Computed properties of InAlPBr (P4mm)

InAlPBr was derived from InGaPI (P4mm; itself made from InTe by substitution) by replacing Ga by Sc, then replacing I by Br, then replacing Sc by Al.

We optimised the atoms and lattice with plane-wave rev-vdW-DF2 in VASP, keeping the symmetry.

Computing times, on virtual CPUs of a shared server
Method | k-points | One run
rev-vdW-DF2 (VASP) | 10×10×4 | 1.8 min on 1 CPU
One run is the wall time to compute the 4-atom cell from scratch, at fixed geometry with those k-points, plus any analysis of its bands, orbitals and charges, which differs between methods.

A machine-learned potential finds that this structure, once disturbed, distorts and gains at least 298 meV per atom. The density of states is a broadened average over interpolated bands, and can be 20% or more from the value at the Fermi level itself. The formation energy's elemental references include the Br2 molecule and orthorhombic P. The Fermi velocity is from interpolated bands, which at times puts it 10 to 20% too low.

Formation energy (eV/atom): rev-vdW-DF2 gives −0.271
Volume per atom (Å³): rev-vdW-DF2 gives 25.90
Density of states at E_F (states/eV per atom): rev-vdW-DF2 gives 0.38
Mean Fermi velocity (10⁵ m/s): rev-vdW-DF2 gives 4.6

It has no band gap in rev-vdW-DF2.

The crystal is tetragonal (P4mm). Its primitive cell in POSCAR format:
InAlPBr
1.0
3.5046 0 0
0 3.5046 0
0 0 8.4365
P Al In Br
1 1 1 1
Direct
0.5 0.5 0.1442
0 0 0.1494
0 0 0.5008
0.5 0.5 0.7056